Relaxed structures: ZrCoNiSi2

In ZrCoNiSi2, every Co atom was replaced by Pd or Ir. Each began in the structure of ZrCoNiSi2, and the atoms and the lattice relaxed within its symmetry.

ZrCoNiSi2 (I-4m2), spin-polarized, relaxed in MS-PBEl (VASP):
{"group": "I-4m2", "cell": {"a": 3.764, "c": 9.575}, "sites": [["Co", "2c", 0, 0.5, 0.25], ["Ni", "2d", 0, 0.5, 0.75], ["Si", "4e", 0, 0, 0.3782], ["Zr", "2a", 0, 0, 0]]}

ZrPdNiSi2 (I-4m2), relaxed in MS-PBEl (VASP):
{"group": "I-4m2", "cell": {"a": 3.832, "c": 9.995}, "sites": [["Ni", "2d", 0, 0.5, 0.75], ["Pd", "2c", 0, 0.5, 0.25], ["Si", "4e", 0, 0, 0.3855], ["Zr", "2a", 0, 0, 0]]}

ZrPdNiSi2 (I-4m2), relaxed in HISS (our DFT code):
{"group": "I-4m2", "cell": {"a": 3.829, "c": 9.886}, "sites": [["Ni", "2d", 0, 0.5, 0.75], ["Pd", "2c", 0, 0.5, 0.25], ["Si", "4e", 0, 0, 0.3844], ["Zr", "2a", 0, 0, 0]]}

ZrIrNiSi2 (I-4m2), relaxed in PBEsol (our DFT code):
{"group": "I-4m2", "cell": {"a": 3.771, "c": 10.084}, "sites": [["Ir", "2c", 0, 0.5, 0.25], ["Ni", "2d", 0, 0.5, 0.75], ["Si", "4e", 0, 0, 0.3861], ["Zr", "2a", 0, 0, 0]]}

ZrIrNiSi2 (I-4m2), relaxed in MS-PBEl (VASP):
{"group": "I-4m2", "cell": {"a": 3.781, "c": 10.113}, "sites": [["Ir", "2c", 0, 0.5, 0.25], ["Ni", "2d", 0, 0.5, 0.75], ["Si", "4e", 0, 0, 0.3865], ["Zr", "2a", 0, 0, 0]]}

ZrIrNiSi2 (I-4m2), relaxed in HSE06 (our DFT code):
{"group": "I-4m2", "cell": {"a": 3.755, "c": 10.185}, "sites": [["Ir", "2c", 0, 0.5, 0.25], ["Ni", "2d", 0, 0.5, 0.75], ["Si", "4e", 0, 0, 0.3866], ["Zr", "2a", 0, 0, 0]]}

ZrIrNiSi2 (I-4m2), relaxed in HISS (our DFT code):
{"group": "I-4m2", "cell": {"a": 3.743, "c": 10.134}, "sites": [["Ir", "2c", 0, 0.5, 0.25], ["Ni", "2d", 0, 0.5, 0.75], ["Si", "4e", 0, 0, 0.3865], ["Zr", "2a", 0, 0, 0]]}

ZrIrNiSi2 (I-4m2), held on the lattice of ZrCoNiSi2, relaxed in r2SCAN (our DFT code):
{"group": "I-4m2", "cell": {"a": 3.76, "c": 9.59}, "sites": [["Ir", "2c", 0, 0.5, 0.25], ["Ni", "2d", 0, 0.5, 0.75], ["Si", "4e", 0, 0, 0.3852], ["Zr", "2a", 0, 0, 0]]}

ZrIrNiSi2 (I-4m2), held on the lattice of ZrCoNiSi2, relaxed in PBEsol (our DFT code):
{"group": "I-4m2", "cell": {"a": 3.705, "c": 9.678}, "sites": [["Ir", "2c", 0, 0.5, 0.25], ["Ni", "2d", 0, 0.5, 0.75], ["Si", "4e", 0, 0, 0.3866], ["Zr", "2a", 0, 0, 0]]}

ZrIrNiSi2 (I-4m2), held on the lattice of ZrCoNiSi2, relaxed in MS-PBEl (VASP):
{"group": "I-4m2", "cell": {"a": 3.763, "c": 9.579}, "sites": [["Ir", "2c", 0, 0.5, 0.25], ["Ni", "2d", 0, 0.5, 0.75], ["Si", "4e", 0, 0, 0.3855], ["Zr", "2a", 0, 0, 0]]}

ZrIrNiSi2 (I-4m2), held on the lattice of ZrCoNiSi2, relaxed in HSE06 (our DFT code):
{"group": "I-4m2", "cell": {"a": 3.778, "c": 9.578}, "sites": [["Ir", "2c", 0, 0.5, 0.25], ["Ni", "2d", 0, 0.5, 0.75], ["Si", "4e", 0, 0, 0.3848], ["Zr", "2a", 0, 0, 0]]}

ZrIrNiSi2 (I-4m2), held on the lattice of ZrCoNiSi2, relaxed in HISS (our DFT code):
{"group": "I-4m2", "cell": {"a": 3.774, "c": 9.543}, "sites": [["Ir", "2c", 0, 0.5, 0.25], ["Ni", "2d", 0, 0.5, 0.75], ["Si", "4e", 0, 0, 0.3847], ["Zr", "2a", 0, 0, 0]]}
